Relaxed structures: Bi2O2Se

In Bi2O2Se, every Se atom was replaced by S or Te. Each began in the structure of Bi2O2Se, and the atoms and the lattice relaxed within its symmetry.

Bi2O2S (I4/mmm), relaxed in r2SCAN+D4 (VASP):
{"group": "I4/mmm", "cell": {"a": 3.829, "c": 11.969}, "sites": [["Bi", "4e", 0, 0, 0.3569], ["O", "4d", 0, 0.5, 0.25], ["S", "2a", 0, 0, 0]]}

Bi2O2S (I4/mmm), relaxed in WC (SIESTA):
{"group": "I4/mmm", "cell": {"a": 3.852, "c": 12.037}, "sites": [["Bi", "4e", 0, 0, 0.3584], ["O", "4d", 0, 0.5, 0.25], ["S", "2a", 0, 0, 0]]}

Bi2O2S (I4/mmm), held on the lattice of Bi2O2Se, relaxed in r2SCAN+D4 (VASP):
{"group": "I4/mmm", "cell": {"a": 3.884, "c": 12.224}, "sites": [["Bi", "4e", 0, 0, 0.3544], ["O", "4d", 0, 0.5, 0.25], ["S", "2a", 0, 0, 0]]}
